Relaxed structures: LaAu4

In LaAu4, every La atom was replaced by Ti, Y or Lu. Each began in the structure of LaAu4, and the atoms and the lattice relaxed within its symmetry.

LaAu4 (I4/mmm), relaxed in mBEEF (VASP):
{"group": "I4/mmm", "cell": {"a": 6.583, "c": 4.897}, "sites": [["Au", "8j", 0, 0.2988, 0.5], ["La", "2a", 0, 0, 0]]}

LaAu4 (I4/mmm), relaxed in vdW-DF-cx (SIESTA):
{"group": "I4/mmm", "cell": {"a": 6.622, "c": 4.855}, "sites": [["Au", "8j", 0, 0.2985, 0.5], ["La", "2a", 0, 0, 0]]}

TiAu4 (I4/mmm), unstable to distortion according to a learned potential, relaxed in r2SCAN (our DFT code) (doubtful: it relaxed to a cell whose proportions differ from the given one's by over 8%):
{"group": "I4/mmm", "cell": {"a": 7.171, "c": 3.6}, "sites": [["Au", "8j", 0, 0.2819, 0.5], ["Ti", "2a", 0, 0, 0]]}

TiAu4 (I4/mmm), unstable to distortion according to a learned potential, relaxed in HSE06 (our DFT code) (doubtful: it relaxed to a cell whose proportions differ from the given one's by over 8%):
{"group": "I4/mmm", "cell": {"a": 7.201, "c": 3.569}, "sites": [["Au", "8j", 0, 0.2818, 0.5], ["Ti", "2a", 0, 0, 0]]}

TiAu4 (I4/mmm), unstable to distortion according to a learned potential, relaxed in vdW-DF-cx (SIESTA) (doubtful: it relaxed to a cell whose proportions differ from the given one's by over 8%):
{"group": "I4/mmm", "cell": {"a": 7.144, "c": 3.582}, "sites": [["Au", "8j", 0, 0.2817, 0.5], ["Ti", "2a", 0, 0, 0]]}

YAu4 (I4/mmm), unstable to distortion according to a learned potential, relaxed in PBEsol (our DFT code):
{"group": "I4/mmm", "cell": {"a": 6.559, "c": 4.578}, "sites": [["Au", "8j", 0, 0.2964, 0.5], ["Y", "2a", 0, 0, 0]]}

YAu4 (I4/mmm), unstable to distortion according to a learned potential, relaxed in r2SCAN (our DFT code):
{"group": "I4/mmm", "cell": {"a": 6.639, "c": 4.605}, "sites": [["Au", "8j", 0, 0.2963, 0.5], ["Y", "2a", 0, 0, 0]]}

YAu4 (I4/mmm), unstable to distortion according to a learned potential, relaxed in HSE06 (our DFT code):
{"group": "I4/mmm", "cell": {"a": 6.61, "c": 4.664}, "sites": [["Au", "8j", 0, 0.2963, 0.5], ["Y", "2a", 0, 0, 0]]}

YAu4 (I4/mmm), unstable to distortion according to a learned potential, relaxed in vdW-DF-cx (SIESTA):
{"group": "I4/mmm", "cell": {"a": 6.601, "c": 4.583}, "sites": [["Au", "8j", 0, 0.2957, 0.5], ["Y", "2a", 0, 0, 0]]}

LuAu4 (I4/mmm), unstable to distortion according to a learned potential, relaxed in mBEEF (VASP):
{"group": "I4/mmm", "cell": {"a": 6.589, "c": 4.421}, "sites": [["Au", "8j", 0, 0.295, 0.5], ["Lu", "2a", 0, 0, 0]]}

LuAu4 (I4/mmm), unstable to distortion according to a learned potential, relaxed in r2SCAN (our DFT code):
{"group": "I4/mmm", "cell": {"a": 6.677, "c": 4.445}, "sites": [["Au", "8j", 0, 0.2945, 0.5], ["Lu", "2a", 0, 0, 0]]}

LuAu4 (I4/mmm), unstable to distortion according to a learned potential, relaxed in HSE06 (our DFT code):
{"group": "I4/mmm", "cell": {"a": 6.63, "c": 4.549}, "sites": [["Au", "8j", 0, 0.2952, 0.5], ["Lu", "2a", 0, 0, 0]]}

LuAu4 (I4/mmm), unstable to distortion according to a learned potential, relaxed in vdW-DF-cx (SIESTA):
{"group": "I4/mmm", "cell": {"a": 6.624, "c": 4.461}, "sites": [["Au", "8j", 0, 0.2943, 0.5], ["Lu", "2a", 0, 0, 0]]}

LuAu4 (I4/mmm), held on the lattice of LaAu4, relaxed in PBEsol (our DFT code):
{"group": "I4/mmm", "cell": {"a": 6.585, "c": 4.832}, "sites": [["Au", "8j", 0, 0.2955, 0.5], ["Lu", "2a", 0, 0, 0]]}

LuAu4 (I4/mmm), held on the lattice of LaAu4, relaxed in r2SCAN (our DFT code):
{"group": "I4/mmm", "cell": {"a": 6.65, "c": 4.916}, "sites": [["Au", "8j", 0, 0.295, 0.5], ["Lu", "2a", 0, 0, 0]]}

LuAu4 (I4/mmm), held on the lattice of LaAu4, relaxed in HSE06 (our DFT code):
{"group": "I4/mmm", "cell": {"a": 6.67, "c": 4.9}, "sites": [["Au", "8j", 0, 0.2954, 0.5], ["Lu", "2a", 0, 0, 0]]}

LuAu4 (I4/mmm), held on the lattice of LaAu4, relaxed in vdW-DF-cx (SIESTA):
{"group": "I4/mmm", "cell": {"a": 6.622, "c": 4.855}, "sites": [["Au", "8j", 0, 0.2952, 0.5], ["Lu", "2a", 0, 0, 0]]}
